Relaxed structures: Ti3SiO

Films of Ti3SiO with (110) faces were cut to different thicknesses. Each has the bulk's composition, and bare surfaces. Indices refer to the conventional cell of the ordered crystal (Cmcm). The in-plane lattice was held at the bulk's, and all atoms relaxed.

The (110) surface of Ti3SiO (Cmcm), 6.0 Å film, relaxed in r2SCAN:
20
Lattice="7.947 0 0 0 5.4122 0 0 0 18.1554" pbc="T T F"
Si 1.987 3.607 6.574
Ti 4.326 4.677 6.627
Ti 7.595 4.677 6.627
Ti 5.96 1.338 7.585
O 0.006 0.918 7.656
O 3.968 0.918 7.656
Ti 1.987 0.424 7.862
Si 5.96 3.78 8.234
Ti 0.424 2.769 8.504
Ti 3.55 2.769 8.504
Ti 4.398 5.395 9.651
Ti 7.523 5.395 9.651
Si 1.987 4.384 9.922
Ti 5.96 2.328 10.293
O 3.979 1.833 10.5
O 7.941 1.833 10.5
Ti 1.987 1.414 10.57
Ti 0.352 3.488 11.528
Ti 3.621 3.488 11.528
Si 5.96 4.557 11.581

The (110) surface of Ti3SiO (Cmcm), 6.0 Å film, relaxed in PBEsol:
20
Lattice="7.9298 0 0 0 5.349 0 0 0 18.1554" pbc="T T F"
Si 1.982 3.522 6.627
Ti 4.32 4.591 6.661
Ti 7.575 4.591 6.661
O 0.002 0.905 7.638
O 3.963 0.905 7.638
Ti 5.947 1.327 7.586
Ti 1.982 0.449 7.834
Si 5.947 3.745 8.28
Ti 0.406 2.719 8.527
Ti 3.559 2.719 8.527
Ti 4.371 0.001 9.629
Ti 7.524 0.001 9.629
Si 1.982 4.323 9.876
Ti 5.947 2.271 10.321
O 3.967 1.815 10.518
O 7.928 1.815 10.518
Ti 1.982 1.392 10.569
Ti 0.355 3.478 11.495
Ti 3.61 3.478 11.495
Si 5.947 4.546 11.528

The (110) surface of Ti3SiO (Cmcm), 9.0 Å film, relaxed in r2SCAN:
30
Lattice="7.947 0 0 0 5.4122 0 0 0 21.1408" pbc="T T F"
Si 1.987 3.597 6.574
Ti 4.363 4.639 6.646
Ti 7.558 4.639 6.646
Ti 5.96 1.414 7.508
O 3.982 0.933 7.606
O 7.939 0.933 7.606
Ti 1.987 0.452 7.775
Si 5.96 3.766 8.307
Ti 0.429 2.774 8.542
Ti 3.545 2.774 8.542
Ti 4.364 0.033 9.53
Ti 7.556 0.033 9.53
Si 1.987 4.398 9.801
Ti 5.96 2.314 10.423
O 0 1.835 10.57
O 3.974 1.835 10.57
Ti 1.987 1.355 10.717
Si 5.96 4.684 11.34
Ti 0.391 3.636 11.611
Ti 3.583 3.636 11.611
Ti 4.402 0.895 12.599
Ti 7.518 0.895 12.599
Si 1.987 5.316 12.834
Ti 5.96 3.218 13.365
O 0.008 2.736 13.535
O 3.965 2.736 13.535
Ti 1.987 2.256 13.633
Ti 0.389 4.443 14.495
Ti 3.584 4.443 14.495
Si 5.96 0.072 14.566

The (110) surface of Ti3SiO (Cmcm), 9.0 Å film, relaxed in PBEsol:
30
Lattice="7.9298 0 0 0 5.349 0 0 0 21.1408" pbc="T T F"
Si 1.982 3.505 6.632
Ti 4.347 4.556 6.674
Ti 7.547 4.556 6.674
Ti 5.947 1.385 7.533
O 3.974 0.91 7.605
O 7.921 0.91 7.605
Ti 1.982 0.454 7.779
Si 5.947 3.736 8.339
Ti 0.411 2.718 8.573
Ti 3.554 2.718 8.573
Ti 4.345 0.041 9.537
Ti 7.549 0.041 9.537
Si 1.982 4.331 9.803
Ti 5.947 2.274 10.429
O 0 1.813 10.57
O 3.965 1.813 10.57
Ti 1.982 1.352 10.711
Si 5.947 4.644 11.338
Ti 0.381 3.586 11.603
Ti 3.584 3.586 11.603
Ti 4.376 0.908 12.568
Ti 7.519 0.908 12.568
Si 1.982 5.24 12.802
Ti 5.947 3.172 13.362
O 0.009 2.716 13.535
O 3.956 2.716 13.535
Ti 1.982 2.241 13.608
Si 5.947 0.122 14.509
Ti 0.382 4.419 14.467
Ti 3.583 4.419 14.467

The (110) surface of Ti3SiO (Cmcm), 11.9 Å film, relaxed in r2SCAN:
40
Lattice="7.947 0 0 0 5.4122 0 0 0 24.1261" pbc="T T F"
Si 1.987 3.613 6.551
Ti 4.345 4.657 6.633
Ti 7.575 4.657 6.633
Ti 5.96 1.412 7.507
O 0 0.944 7.608
O 3.973 0.944 7.608
Ti 1.987 0.441 7.794
Si 5.96 3.777 8.272
Ti 0.429 2.789 8.534
Ti 3.544 2.789 8.534
Ti 4.383 0.03 9.526
Ti 7.538 0.03 9.526
Si 1.987 4.388 9.819
Ti 5.96 2.371 10.391
O 3.979 1.85 10.553
O 7.942 1.85 10.553
Ti 1.987 1.399 10.685
Si 5.96 4.677 11.372
Ti 0.392 3.654 11.653
Ti 3.582 3.654 11.653
Ti 4.365 0.932 12.473
Ti 7.555 0.932 12.473
Si 1.987 5.322 12.754
Ti 5.96 3.187 13.441
O 0.005 2.737 13.573
O 3.969 2.737 13.573
Ti 1.987 2.216 13.735
Si 5.96 0.198 14.308
Ti 0.409 4.557 14.6
Ti 3.564 4.557 14.6
Ti 4.403 1.798 15.592
Ti 7.518 1.798 15.592
Si 1.987 0.81 15.854
Ti 5.96 4.145 16.332
O 0 3.642 16.518
O 3.974 3.642 16.518
Ti 1.987 3.175 16.619
Ti 0.372 5.342 17.493
Ti 3.602 5.342 17.493
Si 5.96 0.973 17.575

The (110) surface of Ti3SiO (Cmcm), 11.9 Å film, relaxed in PBEsol:
40
Lattice="7.9298 0 0 0 5.349 0 0 0 24.1261" pbc="T T F"
Si 1.982 3.513 6.616
Ti 4.33 4.569 6.665
Ti 7.564 4.569 6.665
Ti 5.947 1.378 7.54
O 0 0.917 7.614
O 3.965 0.917 7.614
Ti 1.982 0.438 7.805
Si 5.947 3.744 8.312
Ti 0.413 2.728 8.573
Ti 3.552 2.728 8.573
Ti 4.361 0.037 9.539
Ti 7.534 0.037 9.539
Si 1.982 4.318 9.829
Ti 5.947 2.32 10.408
O 3.968 1.825 10.563
O 7.927 1.825 10.563
Ti 1.982 1.38 10.694
Si 5.947 4.638 11.368
Ti 0.384 3.598 11.653
Ti 3.581 3.598 11.653
Ti 4.349 0.935 12.473
Ti 7.546 0.935 12.473
Si 1.982 5.244 12.758
Ti 5.947 3.153 13.432
O 0.003 2.708 13.563
O 3.962 2.708 13.563
Ti 1.982 2.213 13.718
Si 5.947 0.215 14.297
Ti 0.396 4.495 14.587
Ti 3.569 4.495 14.587
Ti 4.378 1.805 15.554
Ti 7.517 1.805 15.554
Si 1.982 0.789 15.814
Ti 5.947 4.095 16.321
O 0 3.616 16.512
O 3.965 3.616 16.512
Ti 1.982 3.155 16.587
Si 5.947 1.02 17.51
Ti 0.365 5.313 17.461
Ti 3.599 5.313 17.461
